Orthorhombic Pb2ScTaS6 from first principles

Pb2ScTaS6 was built from Pb2BiTaS6 (C2/m; itself made from Ba2BiSbO6 by substitution) by replacing Bi by Sc, then rearranging the Ta and Sc atoms into a pattern of space group Pmna.

How was it computed?
Structure relaxed by PBE in the program Quantum ESPRESSO. Also run on that structure: the hybrid HSEsol (VASP) and r2SCAN (VASP). Relaxed separately: the machine-learned potential PET-OMAD-S.

Computing times, on virtual CPUs of a shared server
Method | k-points | One run
PBE (Quantum ESPRESSO) | 3×3×2 | 5.2 min on 8 CPUs
r2SCAN (VASP) | 3×3×2 | not given
HSEsol (VASP) | 2×2×1 | not given
PET-OMAD-S | n/a | under 1 s on 1 CPU
One run is the wall time to compute the 20-atom cell from scratch, at fixed geometry with those k-points, plus any analysis of its bands, orbitals and charges, which differs between methods.

A machine-learned potential finds that this structure, once disturbed, distorts and gains at least 42 meV per atom. Spin-orbit coupling is left out of the properties listed below, though the crystal holds Pb. The formation energy's elemental references include the S8 molecule.

Where are the atoms?
{"space_group": "Pmna (No. 53)", "abc_angstrom": [6.93, 9.66, 6.927], "angles": [90, 90, 90], "sites": [["S", "4g", 0.25, 0.4417, 0.25], ["S", "4g", 0.25, 0.0588, 0.25], ["S", "4h", 0, 0.264, 0.601], ["Ta", "2c", 0, 0.5, 0.5], ["Sc", "2b", 0, 0, 0.5], ["Pb", "4h", 0, 0.2403, 0.0429]]}

Sc has 6 S at 2.51 to 2.64 Å; Ta has 6 S at 2.38 to 2.51 Å; Pb has 5 S at 2.85 to 3.07 Å.

What does the calculation predict?
Method | Band gap (eV) | Formation energy (eV/atom) | Volume per atom (Å³)
PBE | 0.10 | −0.938 | 23.19
HSEsol | 0.49 | n/a | n/a
PET-OMAD-S | n/a | −0.965 | 22.17
r2SCAN | 0.24 | n/a | n/a

What is known of its stability?
At 0 K, PET-OMAD-S finds it unstable, with imaginary vibration at the zone centre (down to 59i cm⁻¹). In PBE another ordering, of space group C2/m, lies 19 meV/atom lower.